Computed properties of Ac3H3Cl3I2Br (Cm)

This crystal was built from AcHClBr (R3m) by replacing 66.7% of the Br by I in an ordered pattern.

Method
r2SCAN+D3(BJ): meta-GGA DFT (our DFT code), gave the structure
HSE06+D3(BJ): hybrid DFT (our DFT code), relaxed for itself
rVV10: plane-wave DFT (our DFT code), relaxed for itself

Computing times, on virtual CPUs of a shared AMD EPYC server
Method | k-points | One run
r2SCAN+D3(BJ) (our DFT code) | 4×4×4 | 2.6 min on 1 CPU
rVV10 (our DFT code) | 4×4×4 | 64 s on 2 CPUs
MGGAC (VASP) | 4×4×4 | not given
HSE06+D3(BJ) (our DFT code) | 2×2×2 | 57 s on 2 CPUs
One run is the wall time to compute the 12-atom cell from scratch, at fixed geometry with those k-points, plus any analysis of its bands, orbitals and charges, which differs between methods. Semilocal runs correct the energies, forces and stresses of HSE06+D3(BJ) (our DFT code) for a coarse k-mesh, and a single run's time leaves them out.

Spin-orbit coupling is left out of the properties listed below, though the crystal holds Ac and I. The formation energy's elemental references include the Br2 molecule and the I2 molecule. HSE06+D3(BJ) (our DFT code): In tests on layered crystals, this functional made a layer's own lattice about 1% too small, and put the layers about 3% too close. The HSE06+D3(BJ) k-mesh is coarse, which can put its gap about 0.05 eV off.

Structure
The crystal is monoclinic (Cm). Its primitive cell in extended XYZ format, in Å:
12
Lattice="-2.1412 -1.2362 -7.048 -6.443 3.7189 0.0047 6.4439 3.7204 -0.0094" pbc="T T T"
H 2.15 3.721 -7.027
H -2.145 3.736 -7.023
H -6.427 3.713 -7.018
Cl -2.12 1.256 -5.236
Cl 0.009 4.944 -5.276
Cl 2.139 1.255 -5.276
I -2.141 6.193 -2.232
I -4.298 2.487 -2.227
Br -0.008 2.475 -1.952
Ac 4.303 2.502 -6.99
Ac -0.008 2.475 -7.009
Ac -4.274 2.475 -6.98

Properties
Band gap (eV): r2SCAN+D3(BJ) gives 4.53, HSE06+D3(BJ) gives 4.98, rVV10 gives 3.79
Formation energy (eV/atom): r2SCAN+D3(BJ) gives −2.006, rVV10 gives −1.850
Volume per atom (Å³): r2SCAN+D3(BJ) gives 28.17, HSE06+D3(BJ) gives 26.62, rVV10 gives 28.01
Bulk modulus (GPa): r2SCAN+D3(BJ) gives 22, HSE06+D3(BJ) gives 27, rVV10 gives 25

In r2SCAN+D3(BJ) the gap is indirect; the valence edge is mainly I p; the conduction edge is mainly Ac d.

Stability
At 0 K, rVV10 finds no imaginary vibration at the zone centre.